Magnetic moments of Cs2VMo3O12 (C2)

The starting structure is that of Rb2TiW3O12 (C2), with Ti replaced by V, Rb replaced by Cs, and W replaced by Mo.

VASP relaxed the atoms and the lattice in PBE+U, with PBE PAW potentials (O, V_pv, Mo_pv, Cs_sv), a 520 eV cutoff, Gaussian smearing of 0.05 eV, U = 3.25 eV on V d, U = 4.38 eV on Mo d and 4×4×4 k-points along the computed cell's own vectors. r2SCAN was run once at that geometry, with no U, from the same starting spins. The spins are collinear and spin–orbit coupling is left out, so no moment has an orbital part. An atom's moment is the part within a sphere round it, so the atoms' moments needn't add up to the cell's. In a test, such moments on V to Ni lay typically 0.2 to 0.4 μB from measured ordered moments.

Computing times, on virtual CPUs of a shared Intel Xeon server
Method | k-points | Work | Runs | Total CPU time
PBE+U (VASP) | 4×4×4 | 1 cell of 18 atoms, relaxed | 5 | 2.6 h
r2SCAN (VASP) | 4×4×4 | 1 cell of 18 atoms, fixed geometry | 1 | 55 min
A total includes any relaxation, mostly from another method's geometry, and further runs for band edges, spin states, other properties or references, whose cells and meshes can differ.

The PBE+U formation energy is against the pure elements, each relaxed by the same method but with no U on V or Mo. It includes the fitted corrections of Wang et al. (2021) that the Materials Project uses: −0.687 eV for each O, −1.700 eV for each V and −3.202 eV for each Mo. In a test on known compounds, such values lay typically 0.05 eV per atom from measured enthalpies, and over 0.18 in one case of ten. It doesn't show whether the crystal is stable against other compounds.

Property | Method and value
Net spin moment of the 18-atom cell | PBE+U gives 1.00 μB, r2SCAN gives 1.00 μB
Formation energy | PBE+U gives −2.222 eV/atom
Volume | PBE+U gives 15.65 Å³ per atom

In PBE+U the state given has parallel spins, and a gap at the computed k-points. Its spins started with sizes of 3 μB on V and 1 μB on Mo. The crystal was relaxed from a start with parallel spins. No other order was tried, so the true one is left open. The relaxation kept the symmetry of the atoms and their starting spins. Any distortions of under 0.02 Å were then averaged out.

The crystal is monoclinic (C2). Its 18-atom cell in JSON:
{"lattice_angstrom": [[6.1436, -3.7923, 0.0991], [6.1436, 3.7923, 0.0991], [-3.9544, 0.0, 5.9809]], "species": ["O", "O", "O", "O", "O", "O", "O", "O", "O", "O", "O", "O", "V", "Mo", "Mo", "Mo", "Cs", "Cs"], "fractional": [[0.8129, 0.8239, 0.0571], [0.4364, 0.4532, 0.6965], [0.7997, 0.4549, 0.055], [0.4543, 0.8123, 0.684], [0.4319, 0.8259, 0.0581], [0.8109, 0.4382, 0.6779], [0.1761, 0.1871, 0.9429], [0.5468, 0.5636, 0.3035], [0.1741, 0.5681, 0.9419], [0.5618, 0.1891, 0.3221], [0.5451, 0.2003, 0.945], [0.1877, 0.5457, 0.316], [0.4895, 0.5105, 0.0], [0.0341, 0.4708, 0.0255], [0.5292, 0.9659, 0.9745], [0.5358, 0.4642, 0.5], [0.1536, 0.1038, 0.3713], [0.8962, 0.8464, 0.6287]]}

Spin moments in μB, in the same order of atoms:
PBE+U: 0.01 −0.03 −0.01 0.00 0.00 0.00 0.01 −0.03 0.00 0.00 −0.01 0.00 0.98 0.03 0.03 0.01 0.00 0.00
r2SCAN: 0.01 −0.03 −0.01 0.00 0.00 0.00 0.01 −0.03 0.00 0.00 −0.01 0.00 0.93 0.04 0.04 0.01 0.00 0.00